La2PdTi3O10 (I-4m2)

La2PdTi3O10 was modelled from La2NiTi3O10 (I-4m2) by replacing Ni by Pd.

We optimised the atoms and lattice with plane-wave PBEsol in VASP, keeping the symmetry. For comparison we relaxed it with the machine-learned potential SevenNet-0.

Computing times, on virtual CPUs of a shared server
Method | k-points | One run
PBEsol (VASP) | 8×8×8 | 3.3 min on 8 CPUs
SevenNet-0 | n/a | under 1 s on 1 CPU
One run is the wall time to compute the 16-atom cell from scratch, at fixed geometry with those k-points, plus any analysis of its bands, orbitals and charges, which differs between methods.

Method | Band gap (eV) | Formation energy (eV/atom) | Volume per atom (Å³) | Bulk modulus (GPa)
PBEsol | 0.07 | −2.952 | 11.95 | n/a
SevenNet-0 | n/a | n/a | 12.64 | 109

At 0 K, SevenNet-0 finds it unstable, with imaginary vibration in a supercell of 64 atoms (down to 183i cm⁻¹).

Tetragonal, I-4m2 (No. 119), with a = 3.845 Å, c = 25.853 Å
O 4e (0, 0, 0.0742), 4e (0, 0, 0.2317), 4f (0, 1/2, 0.1418), 4f (1/2, 0, 0.1450), 4f (1/2, 0, 0.0004)
Ti 4e (0, 0, 0.1606), 2a (0, 0, 0)
Pd 2c (0, 1/2, 1/4)
La 4e (0, 0, 0.4184)

Ti has 6 O at 1.84 to 2.24 Å; Pd has 4 O at 1.98 Å.